Relaxed structures: HfTi5C3N3

Shear strain was applied to HfTi5C3N3 between [001] and [010]. The strain is the decrease of the right angle between them, in hundredths of a radian. Indices refer to the conventional cell of the ordered crystal (Pm). Only the atoms relaxed in the strained cells.

HfTi5C3N3 (Pm), +1.5% shear strain between [001] and [010], relaxed in PBE (Quantum ESPRESSO):
12
Lattice="-0.0116 -0.0001 -5.3315 0.0231 3.0758 0 7.5284 0.0565 -0.0001" pbc="T T T"
Ti 2.486 1.565 -4.485
C 6.347 1.581 -4.47
N 1.282 3.085 -3.553
Hf 5.004 0.041 -3.543
Ti 0.016 1.529 -2.658
N 3.684 1.571 -2.639
Ti 2.487 0.022 -1.761
C 6.346 3.122 -1.741
N 1.286 1.548 -0.894
Ti 5.048 1.576 -0.871
C 3.702 0.028 -0.037
Ti 0.036 3.068 -0.006

HfTi5C3N3 (Pm), +3% shear strain between [001] and [010], relaxed in PBE (Quantum ESPRESSO):
12
Lattice="-0.0116 -0.0002 -5.3315 0.0461 3.0758 0 7.5284 0.1129 -0.0001" pbc="T T T"
Ti 2.498 1.592 -4.485
C 6.358 1.625 -4.47
N 1.305 3.093 -3.553
Hf 5.004 0.082 -3.544
Ti 0.026 1.521 -2.658
N 3.696 1.603 -2.639
Ti 2.487 0.044 -1.761
C 6.369 3.169 -1.741
N 1.297 1.558 -0.894
Ti 5.059 1.614 -0.871
C 3.702 0.057 -0.036
Ti 0.058 3.06 -0.006

HfTi5C3N3 (Pm), +4.5% shear strain between [001] and [010], relaxed in PBE (Quantum ESPRESSO):
12
Lattice="-0.0116 -0.0003 -5.3315 0.0692 3.0758 0 7.5284 0.1694 -0.0001" pbc="T T T"
Ti 2.511 1.62 -4.486
C 6.369 1.668 -4.47
N 1.328 3.102 -3.553
Hf 5.004 0.123 -3.544
Ti 0.037 1.512 -2.657
N 3.708 1.636 -2.639
Ti 2.488 0.066 -1.761
C 6.392 3.216 -1.741
N 1.309 1.569 -0.895
Ti 5.071 1.652 -0.871
C 3.703 0.085 -0.036
Ti 0.08 3.052 -0.006
